Relaxed structures: Ag2In3

Hydrostatic pressure was applied to Ag2In3. The atoms and the lattice relaxed at each pressure.

Ag2In3 (C2/m), unstable to distortion according to a learned potential, relaxed in r2SCAN (doubtful: the k-mesh, or the interpolation on it, may be too coarse):
{"group": "C2/m", "cell": {"a": 5.877, "b": 3.23, "c": 11.64, "beta": 98.64}, "sites": [["Ag", "4i", 0.0984, 0.5, 0.3054], ["In", "2c", 0, 0, 0.5], ["In", "4i", 0.2076, 0, 0.1125]]}

Ag2In3 (C2/m), at 1 GPa, relaxed in PBEsol (doubtful: the k-mesh, or the interpolation on it, may be too coarse):
{"group": "C2/m", "cell": {"a": 5.703, "b": 3.196, "c": 11.546, "beta": 99.02}, "sites": [["Ag", "4i", 0.1001, 0.5, 0.3056], ["In", "2c", 0, 0, 0.5], ["In", "4i", 0.2064, 0, 0.1125]]}

Ag2In3 (C2/m), at 1 GPa, relaxed in r2SCAN (doubtful: the k-mesh, or the interpolation on it, may be too coarse):
{"group": "C2/m", "cell": {"a": 5.809, "b": 3.216, "c": 11.629, "beta": 98.73}, "sites": [["Ag", "4i", 0.0989, 0.5, 0.3053], ["In", "2c", 0, 0, 0.5], ["In", "4i", 0.2067, 0, 0.1122]]}

Ag2In3 (C2/m), at 2 GPa, relaxed in PBEsol (doubtful: the k-mesh, or the interpolation on it, may be too coarse):
{"group": "C2/m", "cell": {"a": 5.545, "b": 3.238, "c": 11.567, "beta": 99.62}, "sites": [["Ag", "4i", 0.1027, 0.5, 0.3056], ["In", "2c", 0, 0, 0.5], ["In", "4i", 0.2027, 0, 0.1122]]}

Ag2In3 (C2/m), at 2 GPa, relaxed in r2SCAN (doubtful: the k-mesh, or the interpolation on it, may be too coarse):
{"group": "C2/m", "cell": {"a": 5.574, "b": 3.294, "c": 11.667, "beta": 99.66}, "sites": [["Ag", "4i", 0.1032, 0.5, 0.3052], ["In", "2c", 0, 0, 0.5], ["In", "4i", 0.2025, 0, 0.1118]]}
